Relaxed structures: ZrSn3S8

In a sheet of ZrSn3S8, every Zr atom was replaced by Ti or Hf. Each began in the structure of ZrSn3S8, and the atoms and the in-plane lattice relaxed within its symmetry.

A sheet of ZrSn3S8, relaxed in r2SCAN (VASP):
12
Lattice="3.6704 0 0 0 12.7853 0 0 0 15.991" pbc="T T F"
S 0 7.425 6.518
S 1.835 10.632 6.506
S 0 1.07 6.556
S 1.835 4.241 6.571
Sn 0 9.577 7.945
Zr 1.835 0 7.996
Sn 0 3.208 8.046
Sn 1.835 6.393 7.996
S 1.835 8.544 9.42
S 0 11.715 9.435
S 1.835 2.153 9.485
S 0 5.36 9.473

A sheet of ZrSn3S8, relaxed in PBEsol (GPAW):
12
Lattice="3.6348 0 0 0 12.6619 0 0 0 15.991" pbc="T T F"
S 0 1.045 6.547
S 0 7.351 6.503
S 1.817 10.544 6.489
S 1.817 4.19 6.564
Sn 0 9.492 7.937
Zr 1.817 0 7.996
Sn 1.817 6.331 7.996
Sn 0 3.169 8.054
S 1.817 8.472 9.427
S 0 11.617 9.444
S 1.817 2.118 9.502
S 0 5.311 9.488

A sheet of ZrSn3S8, relaxed in WC (SIESTA):
12
Lattice="3.6696 0 0 0 12.769 0 0 0 15.991" pbc="T T F"
S 0 1.031 6.535
S 1.835 4.219 6.542
S 0 7.42 6.484
S 1.835 10.653 6.472
Sn 0 9.586 7.939
Zr 1.835 0 7.996
Sn 1.835 6.384 7.996
Sn 0 3.183 8.052
S 1.835 8.55 9.449
S 1.835 2.116 9.519
S 0 5.349 9.507
S 0 11.738 9.456

A sheet of TiSn3S8, relaxed in r2SCAN (VASP):
12
Lattice="3.6093 0 0 0 12.6051 0 0 0 15.998" pbc="T T F"
S 1.805 4.161 6.541
S 0 7.355 6.523
S 0 0.947 6.613
S 1.805 10.588 6.557
Ti 1.805 0 7.999
Sn 0 3.109 8.015
Sn 1.805 6.303 7.999
Sn 0 9.496 7.983
S 1.805 2.017 9.441
S 0 11.658 9.385
S 0 5.25 9.475
S 1.805 8.444 9.457

A sheet of TiSn3S8, relaxed in PBEsol (GPAW):
12
Lattice="3.5743 0 0 0 12.4967 0 0 0 15.998" pbc="T T F"
S 1.787 4.117 6.54
S 0 7.286 6.504
S 1.787 10.514 6.536
S 0 0.928 6.61
Ti 1.787 0 7.999
Sn 0 3.079 8.032
Sn 1.787 6.248 7.999
Sn 0 9.418 7.966
S 0 11.568 9.388
S 1.787 1.982 9.462
S 0 5.21 9.494
S 1.787 8.38 9.458

A sheet of TiSn3S8, relaxed in WC (SIESTA):
12
Lattice="3.6098 0 0 0 12.6096 0 0 0 15.998" pbc="T T F"
S 1.805 4.151 6.517
S 0 7.36 6.487
S 1.805 10.626 6.521
S 0 0.919 6.595
Ti 1.805 0 7.999
Sn 0 3.095 8.026
Sn 1.805 6.305 7.999
Sn 0 9.515 7.972
S 0 11.69 9.403
S 1.805 1.983 9.477
S 0 5.25 9.511
S 1.805 8.458 9.481

A sheet of HfSn3S8, relaxed in r2SCAN (VASP):
12
Lattice="3.6575 0 0 0 12.7376 0 0 0 16.0287" pbc="T T F"
S 0 7.41 6.541
S 1.829 10.619 6.541
S 0 1.038 6.579
S 1.829 4.224 6.575
Hf 1.829 0 8.014
Sn 0 3.182 8.046
Sn 1.829 6.369 8.014
Sn 0 9.555 7.983
S 0 11.7 9.45
S 1.829 2.119 9.488
S 0 5.327 9.488
S 1.829 8.514 9.453

A sheet of HfSn3S8, relaxed in PBEsol (GPAW):
12
Lattice="3.6279 0 0 0 12.637 0 0 0 16.0287" pbc="T T F"
S 0 7.347 6.526
S 1.814 10.54 6.521
S 0 1.027 6.565
S 1.814 4.184 6.571
Hf 1.814 0 8.014
Sn 1.814 6.318 8.014
Sn 0 9.482 7.973
Sn 0 3.155 8.056
S 1.814 2.097 9.508
S 0 5.29 9.503
S 1.814 8.452 9.458
S 0 11.609 9.464

A sheet of HfSn3S8, relaxed in WC (SIESTA):
12
Lattice="3.6591 0 0 0 12.741 0 0 0 16.0287" pbc="T T F"
S 1.83 4.212 6.55
S 0 7.414 6.506
S 1.83 10.651 6.507
S 0 1.008 6.56
Hf 1.83 0 8.014
Sn 1.83 6.37 8.014
Sn 0 9.572 7.974
Sn 0 3.169 8.055
S 1.83 2.09 9.522
S 0 5.327 9.523
S 1.83 8.529 9.479
S 0 11.733 9.469

A sheet of TiSn3S8, held on the lattice of ZrSn3S8, relaxed in r2SCAN (VASP):
12
Lattice="3.6703 0 0 0 12.7855 0 0 0 15.991" pbc="T T F"
S 0 7.46 6.541
S 0 0.961 6.633
S 1.835 4.223 6.553
S 1.835 10.736 6.58
Ti 1.835 0 7.996
Sn 0 3.156 8.005
Sn 1.835 6.393 7.996
Sn 0 9.63 7.986
S 1.835 2.05 9.411
S 0 5.325 9.45
S 1.835 8.563 9.438
S 0 11.825 9.358

A sheet of TiSn3S8, held on the lattice of ZrSn3S8, relaxed in PBEsol (GPAW):
12
Lattice="3.6348 0 0 0 12.6615 0 0 0 15.991" pbc="T T F"
S 1.817 4.175 6.549
S 0 7.383 6.523
S 0 0.939 6.629
S 1.817 10.647 6.563
Ti 1.817 0 7.996
Sn 0 3.123 8.018
Sn 1.817 6.331 7.996
Sn 0 9.539 7.973
S 1.817 2.015 9.428
S 1.817 8.486 9.442
S 0 11.722 9.362
S 0 5.278 9.468

A sheet of TiSn3S8, held on the lattice of ZrSn3S8, relaxed in WC (SIESTA):
12
Lattice="3.6696 0 0 0 12.7691 0 0 0 15.991" pbc="T T F"
S 1.835 4.206 6.526
S 0 7.454 6.505
S 1.835 10.756 6.546
S 0 0.929 6.612
Ti 1.835 0 7.996
Sn 0 3.136 8.013
Sn 1.835 6.385 7.996
Sn 0 9.633 7.978
S 1.835 2.013 9.445
S 0 11.84 9.379
S 0 5.315 9.486
S 1.835 8.563 9.465
